HfZrV10 (C2/m)

HfZrV10 was built from TiV5 (Cmmm) by replacing 50% of the Ti by Zr in an ordered pattern, then replacing Ti by Hf.

Structure relaxed by r2SCAN in our DFT code. Also run on that structure: the hybrid HSE06 (our DFT code). Relaxed separately: PBEsol (our DFT code) and the machine-learned potential MACE-MPA-0.

Computing times, on virtual CPUs of a shared AMD EPYC server
Method | k-points | One run
r2SCAN (our DFT code) | 6×6×5 | 2.1 min on 1 CPU
r2SCAN (VASP) | 6×6×5 | not given
PBEsol (our DFT code) | 6×6×5 | 64 s on 1 CPU
MS1 (VASP) | 6×6×5 | not given
r2SCAN+SOC (our DFT code) | 6×6×5 | 2.9 min on 2 CPUs
HISS (our DFT code) | 6×6×5 | 3.6 min on 8 CPUs
HSE06 (our DFT code) | 6×6×5 | 1.8 min on 8 CPUs
MACE-MPA-0 | n/a | under 1 s on 1 CPU
One run is the wall time to compute the 12-atom cell from scratch, at fixed geometry with those k-points, plus any analysis of its bands, orbitals and charges, which differs between methods.

HSE06 tends to make a metal's bands too wide and its moments too large, so a GGA is often nearer to measurement. The density of states is a broadened average over interpolated bands, and can be 20% or more from the value at the Fermi level itself. The k-mesh alone can make changes of about 3% in the density of states, so its trend here is hardly resolved.

The crystal is monoclinic (C2/m). Its primitive cell in extended XYZ format, in Å:
12
Lattice="4.4936 -0.0017 3.0836 -4.4936 0.0017 3.0836 2.2493 -6.4082 0" pbc="T T T"
Zr 0 0 0
Hf 0 0 3.084
V 2.247 -0.001 1.542
V -2.247 0.001 1.542
V -2.235 -2.155 3.084
V 2.239 -2.154 3.084
V 0.011 -4.254 3.084
V 4.484 -4.253 3.084
V 2.246 -4.043 1.551
V 2.246 -4.043 4.616
V 0.003 -2.365 4.616
V 0.003 -2.365 1.551

Method | Formation energy (eV/atom) | Volume per atom (Å³) | Density of states within 0.4 eV of E_F (states/eV per atom)
r2SCAN | 0.145 | 14.80 | 1.56
HSE06 | n/a | n/a | 1.20
PBEsol | 0.132 | 14.38 | 1.61
MACE-MPA-0 | 0.128 | 14.99 | n/a

It has no band gap in r2SCAN, and the states at the Fermi level are mainly V d. It has none in HISS or HSE06 either.

At 0 K, PBEsol finds it unstable, with imaginary vibration at the zone centre (down to 104i cm⁻¹). In r2SCAN it is unstable against its elements.